Tetragonal Sc3Ir2Ag from first principles

This crystal was modelled from Sc3Ir2Rh (P4/mmm) by replacing Rh by Ag.

Method
Structure relaxed by r2SCAN in our DFT code. Relaxed separately: PBEsol (our DFT code).

Computing times, on virtual CPUs of a shared AMD EPYC server
Method | k-points | One run
r2SCAN (our DFT code) | 11×11×4 | 30 s on 1 CPU
PBEsol (our DFT code) | 11×11×4 | 23 s on 1 CPU
SCAN+rVV10 (VASP) | 11×11×4 | not given
r2SCAN+SOC (our DFT code) | 11×11×4 | 48 s on 2 CPUs
HSE06 (our DFT code) | 9×9×3 | 29 s on 4 CPUs
One run is the wall time to compute the 6-atom cell from scratch, at fixed geometry with those k-points, plus any analysis of its bands, orbitals and charges, which differs between methods.

The plasma energy is the unscreened one, from the bands' slopes on the Fermi surface, which was sampled on a fine grid of its own, and not on the k-mesh. It is not the plasmon's energy, which is shifted by transitions between bands. Among metals that have been measured, Drude fits to optical data mostly come within 10% of such values for simple and noble metals. They are up to about 40% lower for transition metals and their compounds, and lower still for strongly correlated ones. The mean over directions is a root mean square. Spin-orbit coupling can matter with Ir: in tests on metals with 5d elements, it lowered the plasma energy by 5% typically and 17% at most. The resistivity is only the part that phonons cause in a perfect, ordered crystal, by the Boltzmann equation with harmonic phonons and no thermal expansion. In tests, half of 74 compounds measured 1.1 to 2 times r2SCAN's value, or 1.2 to 2.1 times PBEsol's, in part from their defects. A quarter measured more, carbides often several times as much, and a few about a third less than was computed. Spin-orbit coupling is left out, and can matter with Ir: in tests with Ta, W, Re, Ir and Pt, leaving it out put the resistivity 4 to 36% low. The mean over directions is the inverse of the mean conductivity, and is near a polycrystal's value.

Structure
The crystal is tetragonal (P4/mmm). Its primitive cell in POSCAR format:
Sc3Ir2Ag
1.0
3.1776 0 0
0 3.1776 0
0 0 10.52
Sc Ag Ir
3 1 2
Direct
0 0 0
0 0 0.3123
0 0 0.6877
0.5 0.5 0.5
0.5 0.5 0.1599
0.5 0.5 0.8401

Properties
Formation energy (eV/atom): r2SCAN gives −0.883, PBEsol gives −0.798
Volume per atom (Å³): r2SCAN gives 17.70, PBEsol gives 17.27
Resistivity from phonons at 300 K (mean over directions), in μΩ cm: r2SCAN gives 17.3, PBEsol gives 15.3
Drude plasma energy (mean over directions), in eV: r2SCAN gives 4.05, PBEsol gives 4.23

It has no band gap in r2SCAN. It has none in HSE06 either.

Stability
At 0 K, r2SCAN finds no imaginary vibration in a supercell of 192 atoms.